Computed properties of Mn2PdCdSb2 (Pm)

Mn2PdCdSb2 was built from Mn2PtCdSb2 (R3m; itself made from CuMnSb by substitution) by replacing Pt by Pd.

Structure relaxed by PBEsol in the program VASP.

Computing times, on virtual CPUs of a shared server
Method | k-points | One run
PBEsol (VASP) | 7×4×4 | 2.5 min on 12 CPUs
One run is the wall time to compute the 12-atom cell from scratch, at fixed geometry with those k-points, plus any analysis of its bands, orbitals and charges, which differs between methods.

An atom moved by 2.0 Å as the cell relaxed, so its bonds may not be those that it was built with. The cell's proportions changed by 52% as it relaxed. The density of states is a broadened average over interpolated bands, and can be 20% or more from the value at the Fermi level itself. The formation energy's elemental references include antiferromagnetic fcc Mn. Bulk Mn2PdCdSb2 was computed with one antiparallel order, which can lower its symmetry. At its relaxed geometry under PBEsol, the parallel order ends about 90 meV per magnetic atom higher, and no other order was tried.

The crystal is monoclinic, Pm (No. 6), with a = 6.775 Å, b = 4.352 Å, c = 7.943 Å, β = 92.3°. Its sites are Mn 1a (0.941, 0, 0.299), 1a (0.881, 0, 0.632), 1b (0.211, 1/2, 0.842), 1b (0.759, 1/2, 0.344); Cd 1a (0.585, 0, 0.903), 1b (0.601, 1/2, 0.674); Sb 1a (0.013, 0, 0.959), 1b (0.478, 1/2, 0.109), 1b (0.102, 1/2, 0.504), 1a (0.552, 0, 0.413); Pd 1b (0.093, 1/2, 0.166), 1a (0.284, 0, 0.654).

Method | Formation energy (eV/atom) | Spin moment per atom (μB) | Volume per atom (Å³) | Density of states within 0.4 eV of E_F (states/eV per atom)
PBEsol | 0.043 | 0.04 | 19.50 | 0.59

It has no band gap in PBEsol, and the states at the Fermi level are mainly Mn d. Local-orbital vdW-DF2 in the program SIESTA disagrees on the volume per atom, giving 23.85 Å³. Local-orbital PBE in the program CP2K disagrees on the volume per atom, giving 21.47 Å³. The machine-learned potential MACE-MPA-0 has no result, as it relaxes the crystal to another structure.

In PBEsol it is unstable against its elements.